Relaxed structures: InPS4

Hydrostatic pressure was applied to InPS4. The atoms and the lattice relaxed at each pressure.

InPS4 (I-4), at 1 GPa, relaxed in PBE (VASP):
{"group": "I-4", "cell": {"a": 5.709, "c": 9.098}, "sites": [["In", "2a", 0, 0, 0], ["P", "2d", 0, 0.5, 0.75], ["S", "8g", 0.1937, 0.263, 0.631]]}

InPS4 (I-4), at 2 GPa, relaxed in PBE (VASP):
{"group": "I-4", "cell": {"a": 5.607, "c": 9.06}, "sites": [["In", "2a", 0, 0, 0], ["P", "2d", 0, 0.5, 0.75], ["S", "8g", 0.1922, 0.2554, 0.6306]]}

InPS4 (I-4), at 3 GPa, relaxed in PBE (VASP):
{"group": "I-4", "cell": {"a": 5.527, "c": 9.021}, "sites": [["In", "2a", 0, 0, 0], ["P", "2d", 0, 0.5, 0.75], ["S", "8g", 0.1912, 0.2495, 0.6304]]}

InPS4 (I-4), at 4 GPa, relaxed in PBE (VASP):
{"group": "I-4", "cell": {"a": 5.463, "c": 8.981}, "sites": [["In", "2a", 0, 0, 0], ["P", "2d", 0, 0.5, 0.75], ["S", "8g", 0.1905, 0.2446, 0.6302]]}
